Relaxed structures: LiMoP2O8

A uniaxial stress strained LiMoP2O8 along [100]. Positive strain is tensile. Indices refer to the conventional cell of the ordered crystal (P21/c). The atoms and the rest of the lattice relaxed, so that the only stress is the imposed one.

LiMoP2O8 (P21/c), spin-polarized, relaxed in PBE (VASP):
{"group": "P2_1/c", "cell": {"a": 5.072, "b": 8.325, "c": 8.111, "beta": 119.15}, "sites": [["Li", "2c", 0, 0, 0.5], ["Mo", "2b", 0.5, 0, 0], ["O", "4e", 0.1661, 0.1621, 0.93], ["O", "4e", 0.2321, 0.5946, 0.9119], ["O", "4e", 0.2351, 0.6356, 0.2683], ["O", "4e", 0.3654, 0.6129, 0.6471], ["P", "4e", 0.1656, 0.6801, 0.7356]]}

LiMoP2O8 (P21/c), -1.5% uniaxial strain along [100], spin-polarized, relaxed in PBE (VASP):
{"group": "P2_1/c", "cell": {"a": 4.996, "b": 8.397, "c": 8.1, "beta": 119.03}, "sites": [["Li", "2c", 0, 0, 0.5], ["Mo", "2b", 0.5, 0, 0], ["O", "4e", 0.1655, 0.1617, 0.9327], ["O", "4e", 0.2314, 0.5976, 0.9123], ["O", "4e", 0.2327, 0.6352, 0.2685], ["O", "4e", 0.3727, 0.6143, 0.6503], ["P", "4e", 0.1669, 0.6818, 0.7362]]}

LiMoP2O8 (P21/c), -3% uniaxial strain along [100], spin-polarized, relaxed in PBE (VASP):
{"group": "P2_1/c", "cell": {"a": 4.92, "b": 8.473, "c": 8.083, "beta": 118.99}, "sites": [["Li", "2c", 0, 0, 0.5], ["Mo", "2b", 0.5, 0, 0], ["O", "4e", 0.1644, 0.1607, 0.9359], ["O", "4e", 0.2296, 0.6351, 0.2684], ["O", "4e", 0.231, 0.6007, 0.9131], ["O", "4e", 0.3814, 0.6156, 0.6541], ["P", "4e", 0.1686, 0.6833, 0.7368]]}

LiMoP2O8 (P21/c), -4.5% uniaxial strain along [100], spin-polarized, relaxed in PBE (VASP):
{"group": "P2_1/c", "cell": {"a": 4.844, "b": 8.552, "c": 8.057, "beta": 119.09}, "sites": [["Li", "2c", 0, 0, 0.5], ["Mo", "2b", 0.5, 0, 0], ["O", "4e", 0.1613, 0.1584, 0.9399], ["O", "4e", 0.2253, 0.6352, 0.2684], ["O", "4e", 0.2313, 0.6033, 0.9143], ["O", "4e", 0.3948, 0.6177, 0.6597], ["P", "4e", 0.172, 0.6843, 0.7376]]}

LiMoP2O8 (P21/c), -4.5% uniaxial strain along [100], other dimensions held, spin-polarized, relaxed in PBE (VASP):
{"group": "P2_1/c", "cell": {"a": 4.844, "b": 8.326, "c": 8.025, "beta": 118.04}, "sites": [["Li", "2c", 0, 0, 0.5], ["Mo", "2b", 0.5, 0, 0], ["O", "4e", 0.1656, 0.1644, 0.9391], ["O", "4e", 0.2228, 0.6292, 0.2665], ["O", "4e", 0.2281, 0.6031, 0.9123], ["O", "4e", 0.384, 0.6191, 0.6549], ["P", "4e", 0.1642, 0.6866, 0.7354]]}
